Relaxed structures: GaBiTe2

In GaBiTe2, every Te atom was replaced by S or Se. Each began in the structure of GaBiTe2, and the atoms and the lattice relaxed within its symmetry.

GaBiTe2 (R-3m), relaxed in PBEsol (GPAW):
{"group": "R-3m", "cell": {"a": 4.378, "c": 21.289}, "sites": [["Bi", "3a", 0, 0, 0], ["Ga", "3b", 0, 0, 0.5], ["Te", "6c", 0, 0, 0.2455]]}

GaBiTe2 (R-3m), relaxed in GAM (VASP):
{"group": "R-3m", "cell": {"a": 4.65, "c": 23.312}, "sites": [["Bi", "3a", 0, 0, 0], ["Ga", "3b", 0, 0, 0.5], ["Te", "6c", 0, 0, 0.2549]]}

GaBiTe2 (R-3m), relaxed in LDA (SIESTA):
{"group": "R-3m", "cell": {"a": 4.378, "c": 21.271}, "sites": [["Bi", "3a", 0, 0, 0], ["Ga", "3b", 0, 0, 0.5], ["Te", "6c", 0, 0, 0.2455]]}

GaBiS2 (R-3m), relaxed in PBEsol (GPAW):
{"group": "R-3m", "cell": {"a": 4.011, "c": 19.39}, "sites": [["Bi", "3a", 0, 0, 0], ["Ga", "3b", 0, 0, 0.5], ["S", "6c", 0, 0, 0.2484]]}

GaBiS2 (R-3m), relaxed in GAM (VASP):
{"group": "R-3m", "cell": {"a": 4.183, "c": 21.397}, "sites": [["Bi", "3a", 0, 0, 0], ["Ga", "3b", 0, 0, 0.5], ["S", "6c", 0, 0, 0.259]]}

GaBiS2 (R-3m), relaxed in LDA (SIESTA):
{"group": "R-3m", "cell": {"a": 4.006, "c": 19.327}, "sites": [["Bi", "3a", 0, 0, 0], ["Ga", "3b", 0, 0, 0.5], ["S", "6c", 0, 0, 0.2474]]}

GaBiSe2 (R-3m), relaxed in PBEsol (GPAW):
{"group": "R-3m", "cell": {"a": 4.148, "c": 20.155}, "sites": [["Bi", "3a", 0, 0, 0], ["Ga", "3b", 0, 0, 0.5], ["Se", "6c", 0, 0, 0.2472]]}

GaBiSe2 (R-3m), relaxed in GAM (VASP):
{"group": "R-3m", "cell": {"a": 4.372, "c": 22.117}, "sites": [["Bi", "3a", 0, 0, 0], ["Ga", "3b", 0, 0, 0.5], ["Se", "6c", 0, 0, 0.2566]]}

GaBiSe2 (R-3m), relaxed in LDA (SIESTA):
{"group": "R-3m", "cell": {"a": 4.158, "c": 20.189}, "sites": [["Bi", "3a", 0, 0, 0], ["Ga", "3b", 0, 0, 0.5], ["Se", "6c", 0, 0, 0.2474]]}

GaBiSe2 (R-3m), held on the lattice of GaBiTe2, relaxed in r2SCAN (VASP):
{"group": "R-3m", "cell": {"a": 4.454, "c": 21.721}, "sites": [["Bi", "3a", 0, 0, 0], ["Ga", "3b", 0, 0, 0.5], ["Se", "6c", 0, 0, 0.2578]]}

GaBiSe2 (R-3m), held on the lattice of GaBiTe2, relaxed in PBEsol (GPAW):
{"group": "R-3m", "cell": {"a": 4.377, "c": 21.338}, "sites": [["Bi", "3a", 0, 0, 0], ["Ga", "3b", 0, 0, 0.5], ["Se", "6c", 0, 0, 0.2551]]}

GaBiSe2 (R-3m), held on the lattice of GaBiTe2, relaxed in GAM (VASP):
{"group": "R-3m", "cell": {"a": 4.65, "c": 23.313}, "sites": [["Bi", "3a", 0, 0, 0], ["Ga", "3b", 0, 0, 0.5], ["Se", "6c", 0, 0, 0.2629]]}

GaBiSe2 (R-3m), held on the lattice of GaBiTe2, relaxed in LDA (SIESTA):
{"group": "R-3m", "cell": {"a": 4.378, "c": 21.304}, "sites": [["Bi", "3a", 0, 0, 0], ["Ga", "3b", 0, 0, 0.5], ["Se", "6c", 0, 0, 0.2549]]}
